Relaxed structures: Au5Sn

In Au5Sn, a fraction x of the Au atoms was replaced by Ag. Every composition used one cell of 6 atoms with 5 of these sites, and the atoms and the lattice relaxed.

Au5Sn (R32), relaxed in r2SCAN-L (VASP):
{"group": "R32", "cell": {"a": 5.168, "c": 14.757}, "sites": [["Au", "6c", 0, 0, 0.1701], ["Au", "9d", 0, 0.6716, 0], ["Sn", "3b", 0, 0, 0.5]]}

Ag2Au3Sn (P1), relaxed in PBEsol (our DFT code) (doubtful: the result may have an error that comes from the set-up or the analysis):
6
Lattice="2.5025 1.493 4.7811 -2.5442 1.4564 4.8148 -0.0525 -2.9216 4.7893" pbc="T T T"
Au 0.008 0.016 2.421
Ag 0.765 -1.489 4.791
Au 0.824 1.461 4.794
Sn -0.029 0.038 7.22
Au 0.764 1.494 9.578
Ag -0.064 0.042 11.939

Ag2Au3Sn (P1), relaxed in r2SCAN+SOC (our DFT code) (doubtful: the result may have an error that comes from the set-up or the analysis):
6
Lattice="2.505 1.5172 4.8158 -2.5786 1.4623 4.872 -0.0844 -2.9414 4.832" pbc="T T T"
Au 0.004 0.023 2.433
Ag 0.735 -1.501 4.833
Au 0.803 1.468 4.837
Sn -0.054 0.059 7.302
Au 0.73 1.505 9.661
Ag -0.109 0.059 12.049

Ag3Au2Sn (C2), relaxed in PBEsol (our DFT code) (doubtful: the result may have an error that comes from the set-up or the analysis):
{"group": "C2", "cell": {"a": 8.693, "b": 5.099, "c": 5.617, "beta": 121.75}, "sites": [["Ag", "2a", 0, 0.3234, 0], ["Ag", "4c", 0.1695, 0.0042, 0.5068], ["Au", "4c", 0.1639, 0.8315, 0.9982], ["Sn", "2b", 0, 0.5051, 0.5]]}

Ag3Au2Sn (C2), relaxed in AM05 (VASP) (doubtful: the result may have an error that comes from the set-up or the analysis):
{"group": "C2", "cell": {"a": 8.688, "b": 5.094, "c": 5.61, "beta": 121.79}, "sites": [["Ag", "2a", 0, 0.3235, 0], ["Ag", "4c", 0.1694, 0.0043, 0.5066], ["Au", "4c", 0.1639, 0.8313, 0.9982], ["Sn", "2b", 0, 0.5053, 0.5]]}

Ag3Au2Sn (C2), relaxed in r2SCAN-L (VASP) (doubtful: the result may have an error that comes from the set-up or the analysis):
{"group": "C2", "cell": {"a": 8.857, "b": 5.224, "c": 5.731, "beta": 121.85}, "sites": [["Ag", "2a", 0, 0.3223, 0], ["Ag", "4c", 0.1694, 0.0051, 0.5056], ["Au", "4c", 0.1635, 0.8307, 0.9961], ["Sn", "2b", 0, 0.5061, 0.5]]}

Ag3Au2Sn (C2), relaxed in r2SCAN+SOC (our DFT code) (doubtful: the result may have an error that comes from the set-up or the analysis):
{"group": "C2", "cell": {"a": 8.76, "b": 5.167, "c": 5.676, "beta": 122.02}, "sites": [["Ag", "2a", 0, 0.3215, 0], ["Ag", "4c", 0.1692, 0.0056, 0.5059], ["Au", "4c", 0.1639, 0.8297, 0.9972], ["Sn", "2b", 0, 0.5078, 0.5]]}

Ag3Au2Sn (C2), relaxed in HSE06 (our DFT code) (doubtful: the result may have an error that comes from the set-up or the analysis):
{"group": "C2", "cell": {"a": 8.787, "b": 5.184, "c": 5.727, "beta": 122.03}, "sites": [["Ag", "2a", 0, 0.3226, 0], ["Ag", "4c", 0.1686, 0.0052, 0.5049], ["Au", "4c", 0.1644, 0.8297, 0.9982], ["Sn", "2b", 0, 0.5076, 0.5]]}

Ag5Sn (R32), relaxed in r2SCAN-L (VASP):
{"group": "R32", "cell": {"a": 5.156, "c": 14.617}, "sites": [["Ag", "6c", 0, 0, 0.1664], ["Ag", "9d", 0, 0.6692, 0], ["Sn", "3b", 0, 0, 0.5]]}
